Relaxed structures: SrLa2

Films of SrLa2 with (10-11) faces were cut to different thicknesses. Each has the bulk's composition, and bare surfaces. The in-plane lattice was held at the bulk's, and all atoms relaxed.

SrLa2 (P-3m1), relaxed in PBEsol (our DFT code):
{"group": "P-3m1", "cell": {"a": 3.785, "c": 9.486}, "sites": [["La", "2d", "1/3", "2/3", 0.3518], ["Sr", "1a", 0, 0, 0]]}

SrLa2 (P-3m1), relaxed in r2SCAN+D4 (our DFT code):
{"group": "P-3m1", "cell": {"a": 3.89, "c": 9.757}, "sites": [["La", "2d", "1/3", "2/3", 0.3533], ["Sr", "1a", 0, 0, 0]]}

SrLa2 (P-3m1), relaxed in vdW-DF-C09 (SIESTA):
{"group": "P-3m1", "cell": {"a": 3.767, "c": 9.413}, "sites": [["La", "2d", "1/3", "2/3", 0.348], ["Sr", "1a", 0, 0, 0]]}

The (10-11) surface of SrLa2 (P-3m1), 9.3 Å film, relaxed in r2SCAN (our DFT code):
9
Lattice="3.9027 0 0 -1.9514 10.3628 0 0 0 21.1466" pbc="T T F"
La 0 7.414 6.869
Sr 1.951 1.015 7.094
La 1.951 5.072 8.569
La 1.951 8.704 9.652
Sr 0 2.214 10.573
La 0 6.088 11.495
La 0 9.72 12.578
Sr 1.951 3.414 14.053
La 1.951 7.378 14.278

The (10-11) surface of SrLa2 (P-3m1), 9.3 Å film, relaxed in PBEsol (our DFT code):
9
Lattice="3.7851 0 0 -1.8925 10.0366 0 0 0 21.1466" pbc="T T F"
La 0 7.162 6.953
Sr 1.893 0.976 7.2
La 1.893 4.904 8.653
La 1.893 8.43 9.669
Sr 0 2.145 10.573
La 0 5.896 11.478
La 0 9.422 12.494
Sr 1.893 3.314 13.947
La 1.893 7.164 14.193

The (10-11) surface of SrLa2 (P-3m1), 9.3 Å film, relaxed in r2SCAN+D4 (our DFT code):
9
Lattice="3.8896 0 0 -1.9448 10.3223 0 0 0 21.1466" pbc="T T F"
La 0 7.384 6.867
Sr 1.945 1.018 7.092
La 1.945 5.048 8.571
La 1.945 8.67 9.652
Sr 0 2.206 10.573
La 0 6.064 11.494
La 0 9.686 12.576
Sr 1.945 3.393 14.055
La 1.945 7.35 14.279

The (10-11) surface of SrLa2 (P-3m1), 9.3 Å film, relaxed in vdW-DF-C09 (SIESTA):
9
Lattice="3.7669 0 0 -1.8834 9.9639 0 0 0 21.1466" pbc="T T F"
La 0 7.183 6.947
Sr 1.883 0.975 7.264
La 1.883 4.811 8.576
La 1.883 8.405 9.704
Sr 0 2.129 10.573
La 0 5.818 11.442
La 0 9.411 12.57
Sr 1.883 3.284 13.883
La 1.883 7.039 14.2

The (10-11) surface of SrLa2 (P-3m1), 12.4 Å film, relaxed in r2SCAN (our DFT code):
12
Lattice="3.9027 0 0 -1.9514 10.3628 0 0 0 24.245" pbc="T T F"
La 0 7.279 6.824
Sr 1.951 0.963 6.978
La 1.951 5.047 8.731
La 1.951 8.718 9.488
Sr 0 2.111 10.5
La 0 6.26 11.46
La 0 9.639 12.785
Sr 1.951 3.425 13.745
La 1.951 7.181 14.757
La 0 0.489 15.513
Sr 0 4.573 17.267
La 0 8.62 17.421

The (10-11) surface of SrLa2 (P-3m1), 12.4 Å film, relaxed in PBEsol (our DFT code):
12
Lattice="3.7851 0 0 -1.8925 10.0366 0 0 0 24.245" pbc="T T F"
La 0 7.063 6.95
Sr 1.893 0.936 7.129
La 1.893 4.906 8.781
La 1.893 8.454 9.587
Sr 0 2.069 10.53
La 0 6.04 11.487
La 0 9.359 12.758
Sr 1.893 3.293 13.715
La 1.893 6.944 14.658
La 0 0.456 15.464
Sr 0 4.426 17.115
La 0 8.336 17.295

The (10-11) surface of SrLa2 (P-3m1), 12.4 Å film, relaxed in r2SCAN+D4 (our DFT code):
12
Lattice="3.8896 0 0 -1.9448 10.3223 0 0 0 24.245" pbc="T T F"
La 0 7.256 6.831
Sr 1.945 0.979 6.982
La 1.945 5.026 8.735
La 1.945 8.694 9.495
Sr 0 2.107 10.504
La 0 6.236 11.46
La 0 9.601 12.785
Sr 1.945 3.408 13.741
La 1.945 7.143 14.75
La 0 0.488 15.51
Sr 0 4.536 17.263
La 0 8.581 17.414

The (10-11) surface of SrLa2 (P-3m1), 12.4 Å film, relaxed in vdW-DF-C09 (SIESTA):
12
Lattice="3.7669 0 0 -1.8834 9.9639 0 0 0 24.245" pbc="T T F"
La 0 7.082 6.912
Sr 1.883 0.976 7.198
La 1.883 4.82 8.733
La 1.883 8.433 9.599
Sr 0 2.053 10.556
La 0 5.979 11.49
La 0 9.309 12.755
Sr 1.883 3.27 13.689
La 1.883 6.854 14.646
La 0 0.503 15.512
Sr 0 4.347 17.047
La 0 8.205 17.333

The (10-11) surface of SrLa2 (P-3m1), 15.5 Å film, relaxed in r2SCAN (our DFT code):
15
Lattice="3.9027 0 0 -1.9514 10.3628 0 0 0 27.3433" pbc="T T F"
La 0 7.268 6.797
Sr 1.951 0.952 6.924
La 1.951 5.061 8.698
La 1.951 8.708 9.506
Sr 0 2.109 10.398
La 0 6.257 11.484
La 0 9.692 12.731
Sr 1.951 3.322 13.672
La 1.951 7.314 14.612
La 0 0.387 15.86
Sr 0 4.535 16.945
La 0 8.298 17.838
La 1.951 1.583 18.645
Sr 1.951 5.692 20.42
La 1.951 9.738 20.546

The (10-11) surface of SrLa2 (P-3m1), 15.5 Å film, relaxed in PBEsol (our DFT code):
15
Lattice="3.7851 0 0 -1.8925 10.0366 0 0 0 27.3433" pbc="T T F"
La 0 7.068 6.964
Sr 1.893 0.93 7.13
La 1.893 4.918 8.807
La 1.893 8.456 9.633
Sr 0 2.066 10.493
La 0 6.038 11.546
La 0 9.394 12.735
Sr 1.893 3.217 13.672
La 1.893 7.076 14.608
La 0 0.396 15.797
Sr 0 4.369 16.85
La 0 8.014 17.71
La 1.893 1.516 18.536
Sr 1.893 5.504 20.214
La 1.893 9.403 20.379

The (10-11) surface of SrLa2 (P-3m1), 15.5 Å film, relaxed in r2SCAN+D4 (our DFT code):
15
Lattice="3.8896 0 0 -1.9448 10.3223 0 0 0 27.3433" pbc="T T F"
La 0 7.253 6.808
Sr 1.945 0.969 6.932
La 1.945 5.044 8.702
La 1.945 8.687 9.518
Sr 0 2.109 10.405
La 0 6.235 11.486
La 0 9.662 12.738
Sr 1.945 3.309 13.672
La 1.945 7.278 14.605
La 0 0.383 15.857
Sr 0 4.509 16.938
La 0 8.253 17.825
La 1.945 1.574 18.641
Sr 1.945 5.648 20.412
La 1.945 9.687 20.535

The (10-11) surface of SrLa2 (P-3m1), 15.5 Å film, relaxed in vdW-DF-C09 (SIESTA):
15
Lattice="3.7669 0 0 -1.8834 9.9639 0 0 0 27.3433" pbc="T T F"
La 0 7.103 6.938
Sr 1.883 0.965 7.201
La 1.883 4.835 8.745
La 1.883 8.427 9.654
Sr 0 2.064 10.518
La 0 5.965 11.549
La 0 9.374 12.75
Sr 1.883 3.194 13.672
La 1.883 6.978 14.593
La 0 0.423 15.795
Sr 0 4.324 16.825
La 0 7.924 17.69
La 1.883 1.553 18.599
Sr 1.883 5.423 20.142
La 1.883 9.249 20.405

The (10-11) surface of SrLa2 (P-3m1), 18.6 Å film, relaxed in r2SCAN (our DFT code):
18
Lattice="3.9027 0 0 -1.9514 10.3628 0 0 0 30.4417" pbc="T T F"
La 0 7.232 6.761
Sr 1.951 0.939 6.856
La 1.951 5.055 8.711
La 1.951 8.706 9.447
Sr 0 2.075 10.329
La 0 6.294 11.467
La 0 9.674 12.725
Sr 1.951 3.349 13.541
La 1.951 7.303 14.684
La 0 0.448 15.758
Sr 0 4.402 16.9
La 0 8.44 17.717
La 1.951 1.457 18.975
Sr 1.951 5.676 20.112
La 1.951 9.407 20.994
La 0 2.696 21.73
Sr 0 6.812 23.585
La 1.951 0.519 23.681

The (10-11) surface of SrLa2 (P-3m1), 18.6 Å film, relaxed in PBEsol (our DFT code):
18
Lattice="3.7851 0 0 -1.8925 10.0366 0 0 0 30.4417" pbc="T T F"
La 0 7.041 6.961
Sr 1.893 0.92 7.113
La 1.893 4.913 8.839
La 1.893 8.446 9.622
Sr 0 2.041 10.479
La 0 6.055 11.568
La 0 9.375 12.784
Sr 1.893 3.224 13.613
La 1.893 7.057 14.702
La 0 0.45 15.739
Sr 0 4.282 16.829
La 0 8.169 17.657
La 1.893 1.452 18.873
Sr 1.893 5.466 19.962
La 1.893 9.097 20.819
La 0 2.593 21.602
Sr 0 6.587 23.328
La 1.893 0.466 23.481

The (10-11) surface of SrLa2 (P-3m1), 18.6 Å film, relaxed in r2SCAN+D4 (our DFT code):
18
Lattice="3.8896 0 0 -1.9448 10.3223 0 0 0 30.4417" pbc="T T F"
La 0 7.212 6.78
Sr 1.945 0.955 6.874
La 1.945 5.033 8.724
La 1.945 8.683 9.465
Sr 0 2.071 10.346
La 0 6.269 11.476
La 0 9.639 12.739
Sr 1.945 3.337 13.547
La 1.945 7.269 14.686
La 0 0.452 15.756
Sr 0 4.383 16.894
La 0 8.404 17.703
La 1.945 1.452 18.965
Sr 1.945 5.649 20.095
La 1.945 9.359 20.977
La 0 2.687 21.717
Sr 0 6.766 23.568
La 1.945 0.509 23.662

The (10-11) surface of SrLa2 (P-3m1), 18.6 Å film, relaxed in vdW-DF-C09 (SIESTA):
18
Lattice="3.7669 0 0 -1.8834 9.9639 0 0 0 30.4417" pbc="T T F"
La 0 7.061 6.944
Sr 1.883 0.951 7.195
La 1.883 4.819 8.793
La 1.883 8.414 9.647
Sr 0 2.029 10.517
La 0 5.979 11.579
La 0 9.344 12.786
Sr 1.883 3.207 13.622
La 1.883 6.966 14.69
La 0 0.486 15.751
Sr 0 4.245 16.819
La 0 8.073 17.656
La 1.883 1.473 18.863
Sr 1.883 5.424 19.924
La 1.883 9.002 20.795
La 0 2.634 21.649
Sr 0 6.502 23.247
La 1.883 0.391 23.498
